ZrPdPtTl (F-43m)

ZrPdPtTl was derived from ZrPdAuIn (F-43m) by replacing In by Tl, then replacing Au by Pt.

How was it computed?
VASP relaxed the cell in r2SCAN, with PBE PAW potentials (Zr_sv, Pd, Pt, Tl_d), a 500 eV cutoff, Gaussian smearing of 0.1 eV. That geometry also served for the hybrid HSE06 (VASP) and RPA@r2SCAN (VASP). A copy was also relaxed with PBEsol (Quantum ESPRESSO).

Computing times, on virtual CPUs of a shared Intel Xeon server
Method | k-points | One run
r2SCAN (VASP) | 10×10×10 | not given
r2SCAN (GPAW) | 10×10×10 | 7.1 min on 2 CPUs
PBEsol (Quantum ESPRESSO) | 10×10×10 | not given
LAK (VASP) | 10×10×10 | not given
OFR2 (VASP) | 10×10×10 | not given
HSE06 (VASP) | 8×8×8 | not given
RPA@r2SCAN (VASP) | n/a | not given
PBEsol+DMFT (w2dynamics) | 16×16×16 | not given
One run is the wall time to compute the 4-atom cell from scratch, at fixed geometry with those k-points, plus any analysis of its bands, orbitals and charges, which differs between methods. HSE06 (VASP) takes its exact exchange from every second k-point along each axis. The RPA's time for a cell covers about twenty starts of its program, on the primitive cell and several k-meshes, which count as one run. DMFT's k-points and times are for primitive cells, which can have fewer atoms, and one run covers its bands and all the iterations of its loop.

A machine-learned potential finds that this structure, once disturbed, distorts and gains at least 10 meV per atom. The RPA's numerical error is about 5 meV per atom in a crystal with a clear gap and 15 in one without, or at times three times that, so it doesn't resolve smaller differences. The Fermi velocity is from interpolated bands, which at times puts it 10 to 20% too low. HSE06 tends to make a metal's bands too wide and its moments too large, so a GGA is often nearer to measurement. The density of states is a broadened average over interpolated bands, and can be 20% or more from the value at the Fermi level itself.

Where are the atoms?
The crystal is cubic (F-43m). Its primitive cell in JSON:
{"lattice_angstrom": [[-4.7001, 0.0, 0.0], [-2.35, -4.0704, 0.0], [-2.35, -1.3568, 3.8376]], "species": ["Zr", "Pd", "Tl", "Pt"], "fractional": [[0.0, 0.0, 0.0], [0.75, 0.75, 0.75], [0.5, 0.5, 0.5], [0.25, 0.25, 0.25]]}

What is known of its stability?
At 0 K, the machine-learned potential SevenNet-0 finds almost no stiffness against one strain.

What does the calculation predict?
Property | r2SCAN | HSE06 | PBEsol | RPA@r2SCAN
Formation energy (eV/atom) | −0.607 | n/a | −0.574 | −0.625
Volume per atom (Å³) | 18.35 | n/a | 17.91 | n/a
Density of states at E_F (states/eV per atom) | 0.60 | 0.49 | 0.62 | n/a
Mean Fermi velocity (10⁵ m/s) | 4.8 | 6.0 | 4.5 | n/a

It has no band gap in r2SCAN, and the states at the Fermi level are mainly Zr d, Pd d and Pt d. It has none in HSE06 either. Dynamical mean-field theory (PBEsol+DMFT in w2dynamics; U = 5.1 eV and J = 0.7 eV on Pd d) describes the paramagnet at 600 K. Such results depend on U and J. The paramagnet is a Fermi liquid. It has a mass enhancement of 1.0 and no large unscreened d moment.